Relaxed structures: Ba2ZrTiO6

In Ba2ZrTiO6, every Ba atom was replaced by Ca, Ge or Sr. Each began in the structure of Ba2ZrTiO6, and the atoms and the lattice relaxed within its symmetry.

Ba2ZrTiO6 (Fm-3m), relaxed in PBE (VASP):
{"group": "Fm-3m", "cell": {"a": 8.242}, "sites": [["Ba", "8c", 0.25, 0.25, 0.25], ["O", "24e", 0, 0, 0.243], ["Ti", "4a", 0, 0, 0], ["Zr", "4b", 0, 0, 0.5]]}

Ca2ZrTiO6 (Fm-3m), unstable to distortion according to a learned potential, relaxed in PBE (VASP):
{"group": "Fm-3m", "cell": {"a": 8.02}, "sites": [["Ca", "8c", 0.25, 0.25, 0.25], ["O", "24e", 0, 0, 0.2428], ["Ti", "4a", 0, 0, 0], ["Zr", "4b", 0, 0, 0.5]]}

Ge2ZrTiO6 (Fm-3m), unstable to distortion according to a learned potential, relaxed in PBE (VASP):
{"group": "Fm-3m", "cell": {"a": 8.008}, "sites": [["Ge", "8c", 0.25, 0.25, 0.25], ["O", "24e", 0, 0, 0.2424], ["Ti", "4a", 0, 0, 0], ["Zr", "4b", 0, 0, 0.5]]}

Sr2ZrTiO6 (Fm-3m), held on the lattice of Ba2ZrTiO6, relaxed in PBE (VASP):
{"group": "Fm-3m", "cell": {"a": 8.242}, "sites": [["O", "24e", 0, 0, 0.2431], ["Sr", "8c", 0.25, 0.25, 0.25], ["Ti", "4a", 0, 0, 0], ["Zr", "4b", 0, 0, 0.5]]}
